Computed properties of As4O7 (P-1)

This crystal was modelled from Bi4O7 (P-1) by replacing Bi by As.

How was it computed?
r2SCAN: meta-GGA DFT (our DFT code), gave the structure
HSE06: hybrid DFT (our DFT code), relaxed for itself
PBEsol: plane-wave DFT (our DFT code), relaxed for itself

Computing times, on virtual CPUs of a shared AMD EPYC server
Method | k-points | One run
r2SCAN (our DFT code) | 3×3×3 | 66 s on 1 CPU
PBEsol (our DFT code) | 3×3×3 | 45 s on 1 CPU
DD-r2SCANH (VASP) | 2×2×2 | not given
HSE06 (our DFT code) | 3×3×3 | 75 s on 2 CPUs
One run is the wall time to compute the 22-atom cell from scratch, at fixed geometry with those k-points, plus any analysis of its bands, orbitals and charges, which differs between methods. One run of DD-r2SCANH (VASP) leaves out the run for its permittivity. Semilocal runs correct the energies, forces and stresses of HSE06 (our DFT code) for a coarse k-mesh, and a single run's time leaves them out.

The HSE06 k-mesh is coarse, which can put its gap about 0.05 eV off.

Where are the atoms?
The crystal is triclinic, P-1 (No. 2), with a = 6.660 Å, b = 6.975 Å, c = 7.003 Å, α = 102.6°, β = 90.1°, γ = 110.3°. Its sites are O 2i (0.099, 0.074, 0.770), 2i (0.085, 0.279, 0.502), 2i (0.128, 0.296, 0.107), 2i (0.740, 0.014, 0.553), 2i (0.250, 0.968, 0.049), 2i (0.463, 0.344, 0.332), 2i (0.479, 0.650, 0.107); As 1a (0, 0, 0), 1b (0, 0, 1/2), 2i (0.250, 0.448, 0.369), 2i (0.709, 0.570, 0.093), 2i (0.433, 0.061, 0.264).

What does the calculation predict?
Property | r2SCAN | HSE06 | PBEsol
Band gap (eV) | 3.11 | 4.16 | 2.46
Formation energy (eV/atom) | −1.159 | −1.088 | −1.152
Volume per atom (Å³) | 13.49 | 14.34 | 12.99
Mean static permittivity | n/a | n/a | 23.8
Bulk modulus (GPa) | n/a | 24 | 36
Harmonic-mean electron mass (m_e) | 1.378 | n/a | 1.481

In r2SCAN the valence edge is mainly O p; the conduction edge is mainly As p, O p and As s. Local-orbital LDA in the program CP2K disagrees on the volume per atom, giving 11.98 Å³.

What is known of its stability?
At 0 K, r2SCAN finds no imaginary vibration at the zone centre.